Relaxed structures: SrHOBr

Films of SrHOBr with (010) faces were cut to different thicknesses. Each has the bulk's composition, and bare surfaces. The in-plane lattice was held at the bulk's, and all atoms relaxed.

SrHOBr (C2/m), relaxed in HSE06:
{"group": "C2/m", "cell": {"a": 11.213, "b": 4.3, "c": 7.368, "beta": 107.59}, "sites": [["Br", "4i", 0.1063, 0, 0.822], ["H", "4i", 0.0636, 0.5, 0.3747], ["O", "4i", 0.1526, 0.5, 0.3969], ["Sr", "4i", 0.2037, 0, 0.2738]]}

SrHOBr (C2/m), relaxed in r2SCAN+D3(BJ):
{"group": "C2/m", "cell": {"a": 10.976, "b": 4.279, "c": 7.228, "beta": 106.59}, "sites": [["Br", "4i", 0.1075, 0, 0.8183], ["H", "4i", 0.0575, 0.5, 0.3841], ["O", "4i", 0.148, 0.5, 0.4027], ["Sr", "4i", 0.1987, 0, 0.2727]]}

The (010) surface of SrHOBr (C2/m), 4.2 Å film, relaxed in HSE06:
16
Lattice="7.368 -0.0147 0 -3.3724 10.6977 0 0 0 15.1227" pbc="T T F"
H 2.855 1.678 5.302
H 1.14 9.005 5.302
O 2.879 2.046 6.183
O 1.117 8.637 6.183
Br -0.11 4.191 6.472
Br 4.106 6.492 6.472
Sr 4.366 3.506 7.204
Sr -0.37 7.177 7.204
Sr 1.316 1.829 7.919
Sr 2.68 8.854 7.919
Br 5.792 1.143 8.651
Br -1.796 9.54 8.651
O 2.803 3.288 8.94
O 1.193 7.395 8.94
H 2.826 3.656 9.821
H 1.169 7.027 9.821

The (010) surface of SrHOBr (C2/m), 4.2 Å film, relaxed in PBEsol:
16
Lattice="7.2518 0.0001 0 -3.2978 10.4623 0 0 0 15.1227" pbc="T T F"
H 2.801 1.561 5.326
H 1.153 8.902 5.326
O 2.838 1.957 6.207
O 1.116 8.505 6.207
Br -0.082 4.069 6.422
Br 4.036 6.394 6.422
Sr 4.304 3.449 7.173
Sr -0.35 7.013 7.173
Sr 1.299 1.782 7.95
Sr 2.655 8.68 7.95
Br 5.685 1.162 8.701
Br -1.731 9.3 8.701
O 2.765 3.274 8.916
O 1.189 7.189 8.916
H 2.802 3.67 9.797
H 1.152 6.792 9.797

The (010) surface of SrHOBr (C2/m), 4.2 Å film, relaxed in r2SCAN:
16
Lattice="7.2892 0.0331 0 -3.2671 10.5855 0 0 0 15.1227" pbc="T T F"
H 2.891 1.46 5.4
H 1.131 9.159 5.4
O 2.886 1.943 6.226
O 1.136 8.676 6.226
Br -0.053 4.11 6.409
Br 4.075 6.509 6.409
Sr 4.326 3.523 7.14
Sr -0.304 7.095 7.14
Sr 1.33 1.803 7.983
Sr 2.692 8.816 7.983
Br 5.709 1.216 8.714
Br -1.687 9.403 8.714
O 2.77 3.383 8.897
O 1.252 7.236 8.897
H 2.764 3.866 9.723
H 1.258 6.753 9.723

The (010) surface of SrHOBr (C2/m), 4.2 Å film, relaxed in r2SCAN+D3(BJ):
16
Lattice="7.2284 0.0511 0 -3.2134 10.4967 0 0 0 15.1227" pbc="T T F"
H 2.892 1.334 5.464
H 1.123 9.214 5.464
O 2.876 1.876 6.252
O 1.139 8.672 6.252
Br -0.029 4.052 6.365
Br 4.044 6.496 6.365
Sr 4.29 3.514 7.1
Sr -0.275 7.034 7.1
Sr 1.332 1.785 8.023
Sr 2.683 8.762 8.023
Br 5.651 1.248 8.758
Br -1.636 9.3 8.758
O 2.745 3.423 8.871
O 1.27 7.125 8.871
H 2.73 3.965 9.659
H 1.285 6.582 9.659

The (010) surface of SrHOBr (C2/m), 6.4 Å film, relaxed in HSE06:
24
Lattice="7.368 -0.0147 0 -3.3724 10.6977 0 0 0 17.2454" pbc="T T F"
H 2.745 0.848 6.227
Br 0.024 4.252 6.242
Br 3.972 6.431 6.242
H 1.251 9.835 6.227
O 2.842 1.723 6.598
Sr 4.458 3.371 6.594
Sr -0.462 7.312 6.594
O 1.154 8.96 6.598
Br 5.895 1.339 8.623
Sr 1.565 2.093 8.623
O 3.312 3.892 8.623
H 3.123 4.834 8.623
H 0.873 5.849 8.623
O 0.683 6.791 8.623
Sr 2.431 8.59 8.623
Br -1.899 9.344 8.623
O 2.842 1.723 10.647
O 1.154 8.96 10.647
Sr 4.458 3.371 10.652
Sr -0.462 7.312 10.652
H 2.745 0.848 11.018
Br 0.024 4.252 11.003
Br 3.972 6.431 11.003
H 1.251 9.835 11.018

The (010) surface of SrHOBr (C2/m), 6.4 Å film, relaxed in PBEsol:
24
Lattice="7.2518 0.0001 0 -3.2978 10.4623 0 0 0 17.2454" pbc="T T F"
Br 0.055 4.138 6.349
Br 3.899 6.324 6.349
H 2.74 0.674 6.409
H 1.214 9.788 6.409
O 2.81 1.614 6.642
Sr 4.384 3.275 6.62
Sr -0.43 7.187 6.62
O 1.144 8.849 6.642
Br 5.764 1.27 8.623
Sr 1.5 2.065 8.623
O 3.244 3.823 8.623
H 3.104 4.789 8.623
H 0.85 5.673 8.623
O 0.71 6.64 8.623
Sr 2.454 8.398 8.623
Br -1.81 9.192 8.623
O 2.81 1.614 10.604
Sr 4.384 3.275 10.625
Sr -0.43 7.187 10.625
O 1.144 8.849 10.604
H 2.74 0.674 10.836
H 1.214 9.788 10.836
Br 0.055 4.138 10.897
Br 3.899 6.324 10.897

The (010) surface of SrHOBr (C2/m), 6.4 Å film, relaxed in r2SCAN:
24
Lattice="7.2892 0.0331 0 -3.2671 10.5855 0 0 0 17.2454" pbc="T T F"
H 2.757 0.748 6.333
Br 0.077 4.185 6.311
Br 3.945 6.434 6.311
H 1.265 9.871 6.333
O 2.83 1.663 6.609
Sr 4.407 3.35 6.594
Sr -0.385 7.269 6.594
O 1.192 8.956 6.609
Br 5.793 1.317 8.623
Sr 1.523 2.077 8.623
O 3.259 3.881 8.623
H 3.086 4.83 8.623
H 0.936 5.789 8.623
O 0.763 6.737 8.623
Sr 2.499 8.542 8.623
Br -1.771 9.302 8.623
O 2.83 1.663 10.636
O 1.192 8.956 10.636
Sr 4.407 3.35 10.652
Sr -0.385 7.269 10.652
H 2.757 0.748 10.913
Br 0.077 4.185 10.935
Br 3.945 6.434 10.935
H 1.265 9.871 10.913

The (010) surface of SrHOBr (C2/m), 6.4 Å film, relaxed in r2SCAN+D3(BJ):
24
Lattice="7.2284 0.0511 0 -3.2134 10.4967 0 0 0 17.2454" pbc="T T F"
H 2.738 0.712 6.341
Br 0.103 4.139 6.314
Br 3.912 6.409 6.314
H 1.277 9.836 6.341
O 2.815 1.631 6.603
Sr 4.371 3.331 6.588
Sr -0.356 7.217 6.588
O 1.2 8.917 6.603
Br 5.74 1.314 8.623
Sr 1.516 2.048 8.623
O 3.236 3.863 8.623
H 3.062 4.81 8.623
H 0.953 5.737 8.623
O 0.779 6.685 8.623
Sr 2.499 8.5 8.623
Br -1.725 9.233 8.623
O 2.815 1.631 10.642
O 1.2 8.917 10.642
Sr 4.371 3.331 10.658
Sr -0.356 7.217 10.658
H 2.738 0.712 10.904
Br 0.103 4.139 10.931
Br 3.912 6.409 10.931
H 1.277 9.836 10.904

The (010) surface of SrHOBr (C2/m), 8.5 Å film, relaxed in HSE06:
32
Lattice="7.368 -0.0147 0 -3.3724 10.6977 0 0 0 19.3681" pbc="T T F"
H 2.712 1.027 6.026
H 1.284 9.656 6.026
Br 0.017 4.25 6.29
Br 3.979 6.433 6.29
O 2.798 1.856 6.493
O 1.198 8.827 6.493
Sr 4.474 3.41 6.771
Sr -0.478 7.273 6.771
Sr 1.408 2.195 8.415
Sr 2.588 8.488 8.415
Br 5.791 1.203 8.576
Br -1.795 9.48 8.576
O 3.261 3.822 8.789
O 0.735 6.861 8.789
H 3.112 4.766 8.892
H 0.884 5.917 8.892
H 2.57 0.568 10.477
H 1.426 10.115 10.477
O 2.421 1.512 10.579
O 1.575 9.171 10.579
Br -0.109 4.132 10.792
Br 4.105 6.551 10.792
Sr 4.274 3.14 10.953
Sr -0.278 7.543 10.953
Sr 1.208 1.924 12.597
Sr 2.788 8.759 12.597
O 2.884 3.478 12.875
O 1.112 7.205 12.875
Br 5.665 1.084 13.078
Br -1.669 9.599 13.078
H 2.97 4.307 13.342
H 1.026 6.376 13.342

The (010) surface of SrHOBr (C2/m), 8.5 Å film, relaxed in PBEsol:
32
Lattice="7.2518 0.0001 0 -3.2978 10.4623 0 0 0 19.3681" pbc="T T F"
H 2.725 0.818 6.218
H 1.229 9.645 6.218
Br 0.047 4.137 6.346
Br 3.907 6.326 6.346
O 2.782 1.724 6.554
O 1.172 8.738 6.554
Sr 4.399 3.327 6.781
Sr -0.445 7.136 6.781
Sr 1.382 2.126 8.449
Sr 2.572 8.336 8.449
Br 5.676 1.173 8.625
Br -1.722 9.289 8.625
O 3.194 3.764 8.774
O 0.76 6.699 8.774
H 3.069 4.726 8.878
H 0.885 5.736 8.878
H 2.534 0.505 10.491
H 1.42 9.957 10.491
O 2.409 1.468 10.594
O 1.545 8.995 10.594
Br -0.073 4.058 10.743
Br 4.027 6.404 10.743
Sr 4.221 3.105 10.919
Sr -0.267 7.357 10.919
Sr 1.204 1.904 12.587
Sr 2.75 8.558 12.587
O 2.821 3.507 12.814
O 1.133 6.956 12.814
Br 5.556 1.094 13.022
Br -1.602 9.368 13.022
H 2.878 4.414 13.15
H 1.076 6.049 13.15

The (010) surface of SrHOBr (C2/m), 8.5 Å film, relaxed in r2SCAN:
32
Lattice="7.2892 0.0331 0 -3.2671 10.5855 0 0 0 19.3681" pbc="T T F"
H 2.752 0.874 6.145
H 1.27 9.745 6.145
Br 0.073 4.189 6.317
Br 3.949 6.429 6.317
O 2.808 1.758 6.51
O 1.214 8.861 6.51
Sr 4.426 3.39 6.735
Sr -0.404 7.229 6.735
Sr 1.409 2.128 8.438
Sr 2.613 8.491 8.438
Br 5.705 1.222 8.609
Br -1.683 9.397 8.609
O 3.211 3.816 8.752
H 3.051 4.764 8.827
H 0.971 5.855 8.827
O 0.811 6.802 8.752
H 2.604 0.562 10.541
H 1.418 10.056 10.541
O 2.444 1.509 10.616
O 1.578 9.109 10.616
Br -0.05 4.104 10.759
Br 4.072 6.515 10.759
Sr 4.246 3.198 10.93
Sr -0.224 7.421 10.93
Sr 1.229 1.936 12.633
Sr 2.793 8.683 12.633
O 2.847 3.568 12.858
O 1.175 7.051 12.858
Br 5.582 1.136 13.051
Br -1.56 9.482 13.051
H 2.904 4.452 13.223
H 1.118 6.167 13.223

The (010) surface of SrHOBr (C2/m), 8.5 Å film, relaxed in r2SCAN+D3(BJ):
32
Lattice="7.2284 0.0511 0 -3.2134 10.4967 0 0 0 19.3681" pbc="T T F"
H 2.745 0.805 6.195
H 1.27 9.743 6.195
Br 0.095 4.144 6.319
Br 3.92 6.404 6.319
O 2.797 1.706 6.517
O 1.218 8.842 6.517
Sr 4.387 3.365 6.721
Sr -0.372 7.183 6.721
Sr 1.404 2.096 8.449
Sr 2.611 8.452 8.449
Br 5.65 1.227 8.628
Br -1.635 9.321 8.628
O 3.184 3.803 8.738
O 0.831 6.745 8.738
H 3.024 4.75 8.807
H 0.991 5.798 8.807
H 2.598 0.549 10.561
O 2.438 1.497 10.63
O 1.577 9.051 10.63
H 1.417 9.998 10.561
Br -0.028 4.073 10.74
Br 4.043 6.475 10.74
Sr 4.218 3.204 10.919
Sr -0.203 7.344 10.919
Sr 1.234 1.935 12.647
Sr 2.781 8.613 12.647
O 2.825 3.593 12.851
O 1.19 6.954 12.851
Br 5.526 1.155 13.049
Br -1.511 9.392 13.049
H 2.876 4.494 13.173
H 1.139 6.054 13.173

The (010) surface of SrHOBr (C2/m), 10.6 Å film, relaxed in HSE06:
40
Lattice="7.368 -0.0147 0 -3.3724 10.6977 0 0 0 21.4908" pbc="T T F"
H 2.678 0.948 6.135
H 1.318 9.735 6.135
Br -0.001 4.223 6.284
Br 3.996 6.46 6.284
O 2.765 1.809 6.541
O 1.231 8.874 6.541
Sr 4.417 3.41 6.657
Sr -0.421 7.273 6.657
Br 5.796 1.183 8.496
Sr 1.435 2.151 8.524
Sr 2.561 8.532 8.524
Br -1.8 9.5 8.496
O 3.302 3.789 8.724
O 0.694 6.894 8.724
H 3.144 4.724 8.883
H 0.852 5.959 8.883
H 2.54 0.603 10.745
O 2.463 1.56 10.745
Sr 4.446 3.029 10.745
Br 0.019 4.165 10.745
Br 3.976 6.518 10.745
Sr -0.45 7.654 10.745
O 1.533 9.123 10.745
H 1.455 10.08 10.745
H 3.144 4.724 12.608
H 0.852 5.959 12.608
O 3.302 3.789 12.767
O 0.694 6.894 12.767
Br 5.796 1.183 12.995
Sr 1.435 2.151 12.967
Sr 2.561 8.532 12.967
Br -1.8 9.5 12.995
Sr 4.417 3.41 14.834
Sr -0.421 7.273 14.834
O 2.765 1.809 14.95
O 1.231 8.874 14.95
Br -0.001 4.223 15.207
Br 3.996 6.46 15.207
H 2.678 0.948 15.356
H 1.318 9.735 15.356

The (010) surface of SrHOBr (C2/m), 10.6 Å film, relaxed in PBEsol:
40
Lattice="7.2518 0.0001 0 -3.2978 10.4623 0 0 0 21.4908" pbc="T T F"
H 2.7 0.746 6.342
H 1.254 9.717 6.342
Br 0.029 4.113 6.369
Br 3.925 6.349 6.369
O 2.753 1.676 6.609
O 1.201 8.786 6.609
Sr 4.347 3.316 6.687
Sr -0.393 7.146 6.687
Br 5.681 1.165 8.562
Sr 1.401 2.094 8.553
Sr 2.553 8.368 8.553
Br -1.727 9.298 8.562
O 3.22 3.745 8.714
O 0.734 6.717 8.714
H 3.089 4.703 8.856
H 0.865 5.759 8.856
H 2.522 0.56 10.745
O 2.436 1.531 10.745
Sr 4.357 3.043 10.745
Br 0.043 4.107 10.745
Br 3.911 6.355 10.745
Sr -0.403 7.419 10.745
O 1.518 8.931 10.745
H 1.432 9.903 10.745
H 3.089 4.703 12.635
H 0.865 5.759 12.635
O 3.22 3.745 12.776
O 0.734 6.717 12.776
Br 5.681 1.165 12.929
Sr 1.401 2.094 12.938
Sr 2.553 8.368 12.938
Br -1.727 9.298 12.929
Sr 4.347 3.316 14.804
Sr -0.393 7.146 14.804
O 2.753 1.676 14.882
O 1.201 8.786 14.882
H 2.7 0.746 15.149
Br 0.029 4.113 15.122
Br 3.925 6.349 15.122
H 1.254 9.717 15.149

The (010) surface of SrHOBr (C2/m), 10.6 Å film, relaxed in r2SCAN:
40
Lattice="7.2892 0.0331 0 -3.2671 10.5855 0 0 0 21.4908" pbc="T T F"
H 2.723 0.809 6.244
H 1.299 9.81 6.244
Br 0.056 4.168 6.317
Br 3.966 6.451 6.317
O 2.777 1.716 6.55
O 1.245 8.903 6.55
Sr 4.376 3.38 6.631
Sr -0.354 7.239 6.631
Br 5.708 1.215 8.543
Sr 1.427 2.104 8.527
Sr 2.595 8.515 8.527
Br -1.686 9.403 8.543
O 3.238 3.801 8.679
O 0.785 6.817 8.679
H 3.07 4.744 8.792
H 0.952 5.875 8.792
H 2.598 0.613 10.745
O 2.478 1.568 10.745
Sr 4.383 3.14 10.745
Br 0.067 4.15 10.745
Br 3.955 6.469 10.745
Sr -0.361 7.478 10.745
O 1.544 9.05 10.745
H 1.424 10.006 10.745
H 3.07 4.744 12.699
H 0.952 5.875 12.699
O 3.238 3.801 12.812
O 0.785 6.817 12.812
Br 5.708 1.215 12.948
Br -1.686 9.403 12.948
Sr 1.427 2.104 12.964
Sr 2.595 8.515 12.964
O 2.777 1.716 14.941
Sr 4.376 3.38 14.86
Sr -0.354 7.239 14.86
O 1.245 8.903 14.941
H 2.723 0.809 15.247
Br 0.056 4.168 15.174
Br 3.966 6.451 15.174
H 1.299 9.81 15.247

The (010) surface of SrHOBr (C2/m), 10.6 Å film, relaxed in r2SCAN+D3(BJ):
40
Lattice="7.2284 0.0511 0 -3.2134 10.4967 0 0 0 21.4908" pbc="T T F"
H 2.714 0.755 6.278
Br 0.079 4.125 6.324
Br 3.936 6.423 6.324
H 1.301 9.792 6.278
O 2.767 1.671 6.557
Sr 4.343 3.353 6.628
Sr -0.328 7.194 6.628
O 1.248 8.877 6.557
Sr 1.42 2.077 8.535
Sr 2.595 8.471 8.535
Br 5.656 1.223 8.568
Br -1.641 9.325 8.568
O 3.207 3.793 8.67
O 0.808 6.755 8.67
H 3.04 4.737 8.769
H 0.975 5.811 8.769
H 2.602 0.6 10.745
O 2.473 1.555 10.745
Sr 4.346 3.158 10.745
Br 0.086 4.118 10.745
Br 3.929 6.429 10.745
Sr -0.331 7.39 10.745
O 1.542 8.993 10.745
H 1.413 9.947 10.745
H 3.04 4.737 12.721
H 0.975 5.811 12.721
O 3.207 3.793 12.821
O 0.808 6.755 12.821
Br 5.656 1.223 12.922
Br -1.641 9.325 12.922
Sr 1.42 2.077 12.956
Sr 2.595 8.471 12.956
O 2.767 1.671 14.934
Sr 4.343 3.353 14.863
Sr -0.328 7.194 14.863
O 1.248 8.877 14.934
H 2.714 0.755 15.213
Br 0.079 4.125 15.167
Br 3.936 6.423 15.167
H 1.301 9.792 15.213
